Relaxed structures: MgC2

The amount of Au in MgC2 was varied, by putting it in place of one Mg atom in cells of 48, 24 and 12 atoms. In each cell the atoms and the lattice relaxed.

MgC2 (P42/mnm), relaxed in WC (GPAW):
{"group": "P4_2/mnm", "cell": {"a": 3.923, "c": 4.909}, "sites": [["C", "4f", 0.1128, 0.8872, 0.5], ["Mg", "2a", 0, 0, 0]]}

Au substituting for Mg in MgC2 (P42/mnm), 6.25% Au, spin-polarized, relaxed in r2SCAN (our DFT code):
{"group": "Immm", "cell": {"a": 9.927, "b": 11.049, "c": 11.196}, "sites": [["Au", "2a", 0, 0, 0], ["C", "4g", 0, 0.1846, 0], ["C", "4g", 0, 0.2974, 0], ["C", "4h", 0, 0.1945, 0.5], ["C", "4h", 0, 0.307, 0.5], ["C", "8l", 0, 0.0563, 0.269], ["C", "8l", 0, 0.4437, 0.2511], ["C", "8m", 0.2448, 0.5, 0.0557], ["C", "8m", 0.2478, 0.5, 0.444], ["C", "16o", 0.2498, 0.2513, 0.1943], ["Mg", "2b", 0, 0.5, 0.5], ["Mg", "2c", 0, 0, 0.5], ["Mg", "2d", 0, 0.5, 0], ["Mg", "8l", 0, 0.2502, 0.2661], ["Mg", "8m", 0.2488, 0, 0.25], ["Mg", "8n", 0.246, 0.2581, 0]]}

Au substituting for Mg in MgC2 (P42/mnm), 6.25% Au, spin-polarized, relaxed in PBEsol (our DFT code):
{"group": "Immm", "cell": {"a": 9.859, "b": 11.015, "c": 11.157}, "sites": [["Au", "2a", 0, 0, 0], ["C", "4g", 0, 0.1837, 0], ["C", "4g", 0, 0.2976, 0], ["C", "4h", 0, 0.1939, 0.5], ["C", "4h", 0, 0.3075, 0.5], ["C", "8l", 0, 0.0568, 0.2688], ["C", "8l", 0, 0.4432, 0.2506], ["C", "8m", 0.2452, 0.5, 0.0562], ["C", "8m", 0.249, 0.5, 0.4434], ["C", "16o", 0.2498, 0.2514, 0.1938], ["Mg", "2b", 0, 0.5, 0.5], ["Mg", "2c", 0, 0, 0.5], ["Mg", "2d", 0, 0.5, 0], ["Mg", "8l", 0, 0.2501, 0.2633], ["Mg", "8m", 0.2485, 0, 0.25], ["Mg", "8n", 0.2476, 0.2585, 0]]}

Au substituting for Mg in MgC2 (P42/mnm), 12.5% Au, spin-polarized, relaxed in r2SCAN (our DFT code):
{"group": "Fmmm", "cell": {"a": 9.996, "b": 10.969, "c": 11.245}, "sites": [["Au", "4a", 0, 0, 0], ["C", "8h", 0, 0.1845, 0], ["C", "8h", 0, 0.202, 0.5], ["C", "16j", 0.25, 0.25, 0.1945], ["C", "16m", 0, 0.0566, 0.2673], ["C", "16n", 0.2493, 0, 0.4442], ["Mg", "4b", 0, 0, 0.5], ["Mg", "8c", 0, 0.25, 0.25], ["Mg", "8d", 0.25, 0, 0.25], ["Mg", "8e", 0.25, 0.25, 0]]}

Au substituting for Mg in MgC2 (P42/mnm), 12.5% Au, spin-polarized, relaxed in PBEsol (our DFT code):
{"group": "Fmmm", "cell": {"a": 9.92, "b": 10.934, "c": 11.199}, "sites": [["Au", "4a", 0, 0, 0], ["C", "8h", 0, 0.1837, 0], ["C", "8h", 0, 0.2016, 0.5], ["C", "16j", 0.25, 0.25, 0.194], ["C", "16m", 0, 0.0572, 0.2667], ["C", "16n", 0.2496, 0, 0.4436], ["Mg", "4b", 0, 0, 0.5], ["Mg", "8c", 0, 0.25, 0.25], ["Mg", "8d", 0.25, 0, 0.25], ["Mg", "8e", 0.25, 0.25, 0]]}

Au substituting for Mg in MgC2 (P42/mnm), 25% Au, relaxed in r2SCAN (our DFT code):
12
Lattice="-3.8549 3.8549 0.0013 -3.7856 -3.7856 0 0.0334 -3.819 5.4748" pbc="T T T"
C -2.333 -2.333 0
C -1.453 -1.453 0
C -5.27 -1.415 0.001
Mg -3.82 0.035 0.001
Au 0 0 0
C -2.37 1.485 0.001
C -3.381 -0.404 2.51
C -4.261 0.475 2.512
Mg -5.714 -1.858 2.703
Mg -1.894 -1.892 2.773
C -3.346 -4.225 2.964
C -4.226 -3.345 2.966

Au substituting for Mg in MgC2 (P42/mnm), 25% Au, relaxed in WC (GPAW):
12
Lattice="-3.8699 3.8699 0.0008 -3.7911 -3.7911 0 0.0384 -3.8295 5.3002" pbc="T T T"
C -2.338 -2.338 0
C -1.453 -1.453 0
C -5.282 -1.412 0
Mg -3.83 0.039 0
Au 0 0 0
C -2.379 1.491 0
C -3.388 -0.403 2.476
C -4.274 0.483 2.478
Mg -5.726 -1.856 2.595
Mg -1.896 -1.895 2.706
C -3.349 -4.233 2.823
C -4.234 -3.348 2.825
